Relaxed structures: Nb4AlC3

The amount of Zn in Nb4AlC3 was varied, by putting it in place of one Al atom in cells of 48 and 32 atoms. In each cell the atoms and the lattice relaxed.

Nb4AlC3 (P63/mmc), relaxed in PBE (GPAW):
{"group": "P6_3/mmc", "cell": {"a": 3.141, "c": 24.274}, "sites": [["Al", "2c", "1/3", "2/3", 0.25], ["C", "2a", 0, 0, 0], ["C", "4f", "1/3", "2/3", 0.6082], ["Nb", "4e", 0, 0, 0.1568], ["Nb", "4f", "1/3", "2/3", 0.0551]]}

Zn substituting for Al in Nb4AlC3 (P63/mmc), 16.7% Zn, relaxed in PBE (GPAW):
{"group": "P-62m", "cell": {"a": 5.44, "c": 24.267}, "sites": [["Al", "2d", "1/3", "2/3", 0.5], ["Al", "3f", 0, 0.6666, 0], ["C", "2e", 0, 0, 0.142], ["C", "4h", "1/3", "2/3", 0.142], ["C", "6i", 0, 0.3332, 0.2502], ["C", "6i", 0, 0.6656, 0.3588], ["Nb", "2e", 0, 0, 0.3055], ["Nb", "4h", "1/3", "2/3", 0.3053], ["Nb", "6i", 0, 0.3333, 0.0934], ["Nb", "6i", 0, 0.3337, 0.407], ["Nb", "6i", 0, 0.6667, 0.1953], ["Zn", "1b", 0, 0, 0.5]]}

Zn substituting for Al in Nb4AlC3 (P63/mmc), 25% Zn, relaxed in PBE (GPAW):
{"group": "P-6m2", "cell": {"a": 3.143, "c": 48.411}, "sites": [["Al", "1b", 0, 0, 0.5], ["Al", "2h", "1/3", "2/3", 0.2494], ["C", "2g", 0, 0, 0.1783], ["C", "2g", 0, 0, 0.3205], ["C", "2h", "1/3", "2/3", 0.0696], ["C", "2h", "1/3", "2/3", 0.429], ["C", "2i", "2/3", "1/3", 0.1243], ["C", "2i", "2/3", "1/3", 0.3747], ["Nb", "2g", 0, 0, 0.0966], ["Nb", "2g", 0, 0, 0.4023], ["Nb", "2h", "1/3", "2/3", 0.1516], ["Nb", "2h", "1/3", "2/3", 0.3471], ["Nb", "2i", "2/3", "1/3", 0.0459], ["Nb", "2i", "2/3", "1/3", 0.2029], ["Nb", "2i", "2/3", "1/3", 0.2962], ["Nb", "2i", "2/3", "1/3", 0.4533], ["Zn", "1a", 0, 0, 0]]}

Zn substituting for Al in Nb4AlC3 (P63/mmc), 25% Zn, relaxed in r2SCAN (GPAW):
{"group": "P-6m2", "cell": {"a": 3.141, "c": 48.348}, "sites": [["Al", "1b", 0, 0, 0.5], ["Al", "2h", "1/3", "2/3", 0.2493], ["C", "2g", 0, 0, 0.1782], ["C", "2g", 0, 0, 0.3203], ["C", "2h", "1/3", "2/3", 0.0692], ["C", "2h", "1/3", "2/3", 0.429], ["C", "2i", "2/3", "1/3", 0.1241], ["C", "2i", "2/3", "1/3", 0.3747], ["Nb", "2g", 0, 0, 0.0963], ["Nb", "2g", 0, 0, 0.4023], ["Nb", "2h", "1/3", "2/3", 0.1514], ["Nb", "2h", "1/3", "2/3", 0.347], ["Nb", "2i", "2/3", "1/3", 0.0455], ["Nb", "2i", "2/3", "1/3", 0.2029], ["Nb", "2i", "2/3", "1/3", 0.296], ["Nb", "2i", "2/3", "1/3", 0.4534], ["Zn", "1a", 0, 0, 0]]}
